Relaxed structures: InGa3N4

One point defect at a time was put into InGa3N4: N vacancy (site 2 of 4); Ga vacancy (site 3 of 3); H interstitial. The perfect cell has 32 atoms. Its lattice was held, and the atoms relaxed.

A neutral N vacancy (site 2 of 4) in InGa3N4 (P3m1), 32-atom cell, relaxed in r2SCAN (VASP):
{"group": "P3m1", "cell": {"a": 6.545, "c": 10.733}, "sites": [["Ga", "1a", 0, 0, 0.026], ["Ga", "1a", 0, 0, 0.4895], ["Ga", "1c", "2/3", "1/3", 0.2508], ["Ga", "3d", 0.1672, 0.3345, 0.2474], ["Ga", "3d", 0.5001, 0.0003, 0.4888], ["Ga", "3d", 0.5004, 0.0008, 0.0106], ["In", "1c", "2/3", "1/3", 0.749], ["In", "3d", 0.1663, 0.3325, 0.7523], ["N", "1a", 0, 0, 0.6686], ["N", "1c", "2/3", "1/3", 0.4321], ["N", "1c", "2/3", "1/3", 0.9526], ["N", "3d", 0.0016, 0.5008, 0.6684], ["N", "3d", 0.1653, 0.3307, 0.9566], ["N", "3d", 0.1661, 0.3322, 0.4297], ["N", "3d", 0.5008, 0.0016, 0.1923]]}

A neutral N vacancy (site 2 of 4) in InGa3N4 (P3m1), 32-atom cell, relaxed in PBEsol (VASP):
{"group": "P3m1", "cell": {"a": 6.527, "c": 10.713}, "sites": [["Ga", "1a", 0, 0, 0.0248], ["Ga", "1a", 0, 0, 0.4897], ["Ga", "1c", "2/3", "1/3", 0.2509], ["Ga", "3d", 0.1671, 0.3342, 0.2475], ["Ga", "3d", 0.5001, 0.0003, 0.4889], ["Ga", "3d", 0.5005, 0.0009, 0.0104], ["In", "1c", "2/3", "1/3", 0.7495], ["In", "3d", 0.1663, 0.3327, 0.7526], ["N", "1a", 0, 0, 0.6686], ["N", "1c", "2/3", "1/3", 0.4321], ["N", "1c", "2/3", "1/3", 0.9526], ["N", "3d", 0.0016, 0.5008, 0.6683], ["N", "3d", 0.1653, 0.3307, 0.9567], ["N", "3d", 0.1661, 0.3322, 0.4297], ["N", "3d", 0.5009, 0.0018, 0.1922]]}

A neutral Ga vacancy (site 3 of 3) in InGa3N4 (P3m1), 32-atom cell, spin-polarized, relaxed in r2SCAN (VASP):
{"group": "P3m1", "cell": {"a": 6.545, "c": 10.733}, "sites": [["Ga", "1a", 0, 0, 0.4891], ["Ga", "1c", "2/3", "1/3", 0.2517], ["Ga", "3d", 0.1695, 0.3391, 0.2499], ["Ga", "3d", 0.5005, 0.001, 0.4897], ["Ga", "3d", 0.502, 0.004, 0.0123], ["In", "1c", "2/3", "1/3", 0.7501], ["In", "3d", 0.1668, 0.3335, 0.7502], ["N", "1a", 0, 0, 0.214], ["N", "1a", 0, 0, 0.6688], ["N", "1c", "2/3", "1/3", 0.432], ["N", "1c", "2/3", "1/3", 0.9538], ["N", "3d", 0.167, 0.3341, 0.4321], ["N", "3d", 0.1856, 0.3713, 0.9477], ["N", "3d", 0.5003, 0.0006, 0.6678], ["N", "3d", 0.5006, 0.0013, 0.1935]]}

A neutral Ga vacancy (site 3 of 3) in InGa3N4 (P3m1), 32-atom cell, spin-polarized, relaxed in PBEsol (VASP):
{"group": "P3m1", "cell": {"a": 6.527, "c": 10.713}, "sites": [["Ga", "1a", 0, 0, 0.4869], ["Ga", "1c", "2/3", "1/3", 0.2508], ["Ga", "3d", 0.167, 0.3339, 0.2481], ["Ga", "3d", 0.5002, 0.0003, 0.4887], ["Ga", "3d", 0.5015, 0.0029, 0.0127], ["In", "1c", "2/3", "1/3", 0.7518], ["In", "3d", 0.1664, 0.3328, 0.7527], ["N", "1a", 0, 0, 0.2115], ["N", "1a", 0, 0, 0.668], ["N", "1c", "2/3", "1/3", 0.4322], ["N", "1c", "2/3", "1/3", 0.9539], ["N", "3d", 0.1673, 0.3346, 0.4324], ["N", "3d", 0.1846, 0.3692, 0.9484], ["N", "3d", 0.5001, 0.0002, 0.6678], ["N", "3d", 0.5005, 0.001, 0.1938]]}

A neutral H interstitial in InGa3N4 (P3m1), 32-atom cell, relaxed in r2SCAN (VASP):
33
Lattice="6.5453 0 0 -3.2727 5.6684 0 0 0 10.7328" pbc="T T T"
Ga 1.687 0.951 0.176
Ga 4.957 0.951 0.176
Ga 0.05 3.814 0.188
Ga 3.322 3.802 0.179
N 1.691 0.963 2.122
N 4.953 0.963 2.122
N 0.05 3.814 2.124
N 3.322 3.8 2.134
Ga 0.05 0.036 2.701
Ga 3.322 0.028 2.743
Ga -1.574 2.85 2.705
Ga 1.673 2.85 2.705
N -1.573 2.86 4.648
N 1.672 2.86 4.648
N 3.322 0.036 4.694
N 0.05 0.051 4.66
Ga 3.322 3.833 5.106
Ga 1.68 0.979 5.293
Ga 4.964 0.979 5.293
Ga 0.05 3.809 5.281
H 3.322 2.501 6.777
N 3.322 3.501 7.045
N 1.647 0.948 7.235
N 4.998 0.948 7.235
N 0.05 3.821 7.205
In 3.322 0.032 8.119
In 3.322 5.566 8.112
In -1.501 2.841 8.184
In 1.6 2.841 8.184
N 0.05 0.015 10.31
N 3.322 0.023 10.293
N -1.582 2.849 10.329
N 1.681 2.849 10.329

A neutral H interstitial in InGa3N4 (P3m1), 32-atom cell, relaxed in PBEsol (VASP):
33
Lattice="6.5272 0 0 -3.2636 5.6527 0 0 0 10.7129" pbc="T T T"
Ga 1.681 0.948 0.172
Ga 4.945 0.948 0.172
Ga 0.049 3.804 0.186
Ga 3.313 3.791 0.176
N 1.686 0.961 2.116
N 4.94 0.961 2.116
N 0.049 3.805 2.119
N 3.313 3.79 2.128
Ga 0.049 0.036 2.696
Ga 3.313 0.03 2.736
Ga -1.57 2.843 2.699
Ga 1.669 2.843 2.699
N -1.568 2.856 4.64
N 1.667 2.856 4.64
N 3.313 0.039 4.684
N 0.049 0.054 4.653
Ga 3.313 3.827 5.104
Ga 1.677 0.981 5.283
Ga 4.949 0.981 5.283
Ga 0.049 3.802 5.271
H 3.313 2.458 6.767
N 3.313 3.477 7.035
N 1.642 0.947 7.22
N 4.984 0.947 7.22
N 0.049 3.816 7.19
In 3.313 0.035 8.109
In 3.313 5.546 8.097
In -1.494 2.836 8.173
In 1.593 2.836 8.173
N 0.049 0.014 10.288
N 3.313 0.023 10.274
N -1.577 2.841 10.311
N 1.676 2.841 10.311
